Computed properties of HfTiBN (R3m)

The starting structure is that of HfN (Fm-3m), with 1/2 of the Hf replaced by Ti and 1/2 of the N replaced by B in one ordered arrangement.

PBE: plane-wave DFT (Quantum ESPRESSO), gave the structure
PET-OMat-S: machine-learned potential, relaxed for itself

Computing times, on virtual CPUs of a shared server
Method | k-points | One run
PBE (Quantum ESPRESSO) | 13×13×13 | 51 s on 4 CPUs
rSCAN (VASP) | 13×13×13 | not given
PET-OMat-S | n/a | under 1 s on 1 CPU
One run is the wall time to compute the 4-atom cell from scratch, at fixed geometry with those k-points, plus any analysis of its bands, orbitals and charges, which differs between methods.

The density of states is a broadened average over interpolated bands, and can be 20% or more from the value at the Fermi level itself.

{"space_group": "R3m (No. 160, hexagonal axes)", "abc_angstrom": [3.192, 3.192, 15.92], "angles": [90, 90, 120], "sites": [["B", "3a", 0, 0, 0.2546], ["N", "3a", 0, 0, 0.747], ["Ti", "3a", 0, 0, 0.0019], ["Hf", "3a", 0, 0, 0.4965]]}

At 0 K, PET-OMat-S finds no imaginary vibration in a supercell of 16 atoms.

Property | Method and value
Formation energy (eV/atom) | PBE gives −1.113, PET-OMat-S gives −1.147
Bulk modulus (GPa) | PET-OMat-S gives 209
Density of states within 0.4 eV of E_F (states/eV per atom) | PBE gives 0.25